Orthorhombic SrLa2Cu4Ag2 from first principles

SrLa2Cu4Ag2 was modelled from SrLa2Cu6 (P6/mmm) by replacing 33.3% of the Cu by Ag in an ordered pattern.

Method
The geometry is from r2SCAN (VASP, 500 eV cutoff) under symmetry constraints. Values from PBEsol (Quantum ESPRESSO) and the machine-learned potential PET-OMAD-S follow a separate relaxation.

Computing times, on virtual CPUs of a shared Intel Xeon server
Method | k-points | One run
r2SCAN (VASP) | 5×5×8 | not given
PBEsol (Quantum ESPRESSO) | 5×5×8 | 7.5 min on 8 CPUs
PET-OMAD-S | n/a | under 1 s on 1 CPU
One run is the wall time to compute the 9-atom cell from scratch, at fixed geometry with those k-points, plus any analysis of its bands, orbitals and charges, which differs between methods.

The density of states is a broadened average over interpolated bands, and can be 20% or more from the value at the Fermi level itself.

Properties
Property | Method and value
Formation energy (eV/atom) | r2SCAN gives −0.172, PBEsol gives −0.137, PET-OMAD-S gives −0.107
Volume per atom (Å³) | r2SCAN gives 22.58, PBEsol gives 21.56, PET-OMAD-S gives 21.32
Bulk modulus (GPa) | PET-OMAD-S gives 55
Density of states within 0.4 eV of E_F (states/eV per atom) | r2SCAN gives 0.60, PBEsol gives 0.61

It has no band gap in r2SCAN. r2SCAN in the program GPAW has no result, as it didn't converge within the allowed steps.

Stability
At 0 K, PET-OMAD-S finds a vibration that is very soft or unstable. Its r2SCAN energy of mixing from SrLa2Cu6 and SrLa2Ag6 in the P6/mmm structure is +14 meV/atom.

Structure
The crystal is orthorhombic, Amm2 (No. 38), with a = 3.947 Å, b = 13.390 Å, c = 7.689 Å. Its sites are Ag 4e (1/2, 0.1661, 0.166); Cu 4e (1/2, 0.3376, 0.324), 2b (1/2, 0, 0.666), 2b (1/2, 0, 0.348); Sr 2a (0, 0, 0.993); La 4d (0, 0.3390, 0.007).